Ga2CrN3 (C2/m)

This crystal was derived from Sc2TiN3 (I4/mmm) by replacing Ti by Cr, then replacing Sc by Ga.

PBEsol: plane-wave DFT (our DFT code), gave the structure
HSE06: hybrid DFT (our DFT code), relaxed for itself
PET-OMat-S: machine-learned potential, relaxed for itself

Computing times, on virtual CPUs of a shared Intel Xeon server
Method | k-points | One run
PBEsol (our DFT code) | 8×4×8 | 2.7 min on 1 CPU
r2SCAN (our DFT code) | 8×4×8 | 1.9 min on 1 CPU
PBE0 (our DFT code) | 5×3×5 | 84 s on 2 CPUs
HSE06 (our DFT code) | 5×3×5 | 82 s on 2 CPUs
HSE06 (VASP) | 4×2×4 | not given
PET-OMat-S | n/a | under 1 s on 1 CPU
One run is the wall time to compute the 12-atom cell from scratch, at fixed geometry with those k-points, plus any analysis of its bands, orbitals and charges, which differs between methods. Semilocal runs correct the energies, forces and stresses of PBE0 (our DFT code) and HSE06 (our DFT code) for a coarse k-mesh, and a single run's time leaves them out.

To within 0.02 Å, the relaxed crystal has the higher symmetry Immm. The relaxed crystal lies within 0.1 Å of the higher symmetry I4/mmm. In a test of crystals so near a higher symmetry, about one in twenty had stopped over 1 meV per atom short of its minimum. The HSE06 k-mesh is coarse, which can put its gap about 0.1 eV off. Bulk Ga2CrN3 was computed with one antiparallel order, which can lower its symmetry. At its relaxed geometry under PBEsol, the parallel order ends about 170 meV per magnetic atom higher, and no other order was tried.

The crystal is monoclinic (C2/m). Its 12-atom cell in fractional coordinates:
a, b, c = 2.968, 5.839, 6.689 Å; α, β, γ = 102.59°, 77.18°, 90°
N 0.5 0.25 0
N 0.1656 0.4173 0.6688
N 0.8344 0.0827 0.3312
N 0.5 0.75 0
N 0.1656 0.9173 0.6688
N 0.8344 0.5827 0.3312
Ga 0.3344 0.3328 0.3312
Ga 0.6656 0.1672 0.6688
Ga 0.3344 0.8328 0.3312
Ga 0.6656 0.6672 0.6688
Cr 0 0 0
Cr 0 0.5 0

Cr has 6 N at 2.08 to 2.11 Å; Ga has 6 N at 2.08 to 2.15 Å.

Property | PBEsol | HSE06 | PET-OMat-S
Band gap (eV) | 0.12 | 2.36 | n/a
Formation energy (eV/atom) | −0.245 | −0.309 | −0.131
Volume per atom (Å³) | 9.18 | 9.21 | 9.63
Bulk modulus (GPa) | 246 | n/a | 212
Harmonic-mean electron mass (m_e) | n/a | 0.360 | n/a
Harmonic-mean hole mass (m_e) | n/a | 0.63 | n/a

PBEsol+DMFT in the program w2dynamics has no result, as its self-consistent loop didn't settle.

At 0 K, PBEsol finds no imaginary vibration at the zone centre.